Magnetic moments of Y2Mn11Co6C3 (R-3m)

The starting structure is that of Gd2Mn17C3 (R-3m), with the Mn on one of its sites replaced by Co, and Gd replaced by Y.

Method
VASP relaxed the atoms and the lattice in PBE, with PBE PAW potentials (C, Mn_pv, Co, Y_sv), a 520 eV cutoff, Gaussian smearing of 0.1 eV and 4×4×4 k-points along the computed cell's own vectors. The spins are collinear and spin–orbit coupling is left out, so no moment has an orbital part. An atom's moment is the part within a sphere round it, so the atoms' moments needn't add up to the cell's. In a test, such moments on V to Ni lay typically 0.2 to 0.4 μB from measured ordered moments.

Computing times, on virtual CPUs of a shared Intel Xeon server
Method | k-points | Work | Runs | Total CPU time
PBE (VASP) | 4×4×4 | 1 cell of 22 atoms, relaxed | 6 | 9.9 h
A total includes any relaxation, mostly from another method's geometry, and further runs for band edges, spin states, other properties or references, whose cells and meshes can differ.

The PBE formation energy is against the pure elements, each relaxed by the same method, and has no fitted corrections. In a test on known compounds, such values lay typically 0.05 eV per atom from measured enthalpies, and over 0.18 in one case of ten. It doesn't show whether the crystal is stable against other compounds.

Results
Net spin moment of the 22-atom cell: PBE gives 13.26 μB
Formation energy: PBE gives −0.031 eV/atom
Volume: PBE gives 11.86 Å³ per atom

In PBE the state given has antiparallel spins that don't cancel, and no gap or one of under 0.1 eV. Its spins started with sizes of 4 μB on Mn and 2.5 μB on Co. The crystal was relaxed from a start with parallel spins. No other order was tried, so the true one is left open. The relaxation kept the symmetry of the atoms and their starting spins. Any distortions of under 0.02 Å were then averaged out.

Structure
The crystal is trigonal, R-3m (No. 166, hexagonal axes), with a = 8.554 Å, c = 12.357 Å. These and the sites are of the conventional cell, and the computed one has 22 atoms.

Element | Site | Position | Spin moment in PBE (μB)
C | 9e | 0, 1/2, 0 | −0.05
Mn | 9d | 0, 1/2, 1/2 | 2.32
Mn | 18h | 0.0002, 0.5001, 0.1505 | 0.93
Mn | 6c | 0, 0, 0.0931 | −2.02
Co | 18f | 0, 0.2800, 0 | 0.88
Y | 6c | 0, 0, 0.3450 | −0.15